Relaxed structures: SrPbTi2O6

In SrPbTi2O6, every Sr atom was replaced by Ca or Ba. Each began in the structure of SrPbTi2O6, and the atoms and the lattice relaxed within its symmetry.

SrPbTi2O6 (P4/mmm), unstable to distortion according to a learned potential, relaxed in rSCAN (VASP):
{"group": "P4/mmm", "cell": {"a": 3.915, "c": 7.836}, "sites": [["O", "1c", 0.5, 0.5, 0], ["O", "1d", 0.5, 0.5, 0.5], ["O", "4i", 0, 0.5, 0.2534], ["Pb", "1a", 0, 0, 0], ["Sr", "1b", 0, 0, 0.5], ["Ti", "2h", 0.5, 0.5, 0.2511]]}

SrPbTi2O6 (P4/mmm), unstable to distortion according to a learned potential, relaxed in RPBE (SIESTA):
{"group": "P4/mmm", "cell": {"a": 3.985, "c": 7.983}, "sites": [["O", "1c", 0.5, 0.5, 0], ["O", "1d", 0.5, 0.5, 0.5], ["O", "4i", 0, 0.5, 0.2554], ["Pb", "1a", 0, 0, 0], ["Sr", "1b", 0, 0, 0.5], ["Ti", "2h", 0.5, 0.5, 0.252]]}

CaPbTi2O6 (P4/mmm), unstable to distortion according to a learned potential, relaxed in rSCAN (VASP):
{"group": "P4/mmm", "cell": {"a": 3.888, "c": 7.782}, "sites": [["Ca", "1b", 0, 0, 0.5], ["O", "1c", 0.5, 0.5, 0], ["O", "1d", 0.5, 0.5, 0.5], ["O", "4i", 0, 0.5, 0.2595], ["Pb", "1a", 0, 0, 0], ["Ti", "2h", 0.5, 0.5, 0.2545]]}

CaPbTi2O6 (P4/mmm), unstable to distortion according to a learned potential, relaxed in RPBE (SIESTA):
{"group": "P4/mmm", "cell": {"a": 3.957, "c": 7.93}, "sites": [["Ca", "1b", 0, 0, 0.5], ["O", "1c", 0.5, 0.5, 0], ["O", "1d", 0.5, 0.5, 0.5], ["O", "4i", 0, 0.5, 0.2616], ["Pb", "1a", 0, 0, 0], ["Ti", "2h", 0.5, 0.5, 0.2558]]}

BaPbTi2O6 (P4/mmm), unstable to distortion according to a learned potential, relaxed in rSCAN (VASP):
{"group": "P4/mmm", "cell": {"a": 3.961, "c": 7.907}, "sites": [["Ba", "1b", 0, 0, 0.5], ["O", "1c", 0.5, 0.5, 0], ["O", "1d", 0.5, 0.5, 0.5], ["O", "4i", 0, 0.5, 0.2447], ["Pb", "1a", 0, 0, 0], ["Ti", "2h", 0.5, 0.5, 0.2457]]}

BaPbTi2O6 (P4/mmm), unstable to distortion according to a learned potential, relaxed in RPBE (SIESTA):
{"group": "P4/mmm", "cell": {"a": 4.034, "c": 8.054}, "sites": [["Ba", "1b", 0, 0, 0.5], ["O", "1c", 0.5, 0.5, 0], ["O", "1d", 0.5, 0.5, 0.5], ["O", "4i", 0, 0.5, 0.2467], ["Pb", "1a", 0, 0, 0], ["Ti", "2h", 0.5, 0.5, 0.2465]]}

BaPbTi2O6 (P4/mmm), held on the lattice of SrPbTi2O6, relaxed in r2SCAN (VASP):
{"group": "P4/mmm", "cell": {"a": 3.926, "c": 7.858}, "sites": [["Ba", "1b", 0, 0, 0.5], ["O", "1c", 0.5, 0.5, 0], ["O", "1d", 0.5, 0.5, 0.5], ["O", "4i", 0, 0.5, 0.2463], ["Pb", "1a", 0, 0, 0], ["Ti", "2h", 0.5, 0.5, 0.2468]]}

BaPbTi2O6 (P4/mmm), held on the lattice of SrPbTi2O6, relaxed in rSCAN (VASP):
{"group": "P4/mmm", "cell": {"a": 3.915, "c": 7.836}, "sites": [["Ba", "1b", 0, 0, 0.5], ["O", "1c", 0.5, 0.5, 0], ["O", "1d", 0.5, 0.5, 0.5], ["O", "4i", 0, 0.5, 0.2449], ["Pb", "1a", 0, 0, 0], ["Ti", "2h", 0.5, 0.5, 0.2461]]}

BaPbTi2O6 (P4/mmm), held on the lattice of SrPbTi2O6, relaxed in RPBE (SIESTA):
{"group": "P4/mmm", "cell": {"a": 3.986, "c": 7.983}, "sites": [["Ba", "1b", 0, 0, 0.5], ["O", "1c", 0.5, 0.5, 0], ["O", "1d", 0.5, 0.5, 0.5], ["O", "4i", 0, 0.5, 0.2469], ["Pb", "1a", 0, 0, 0], ["Ti", "2h", 0.5, 0.5, 0.2468]]}
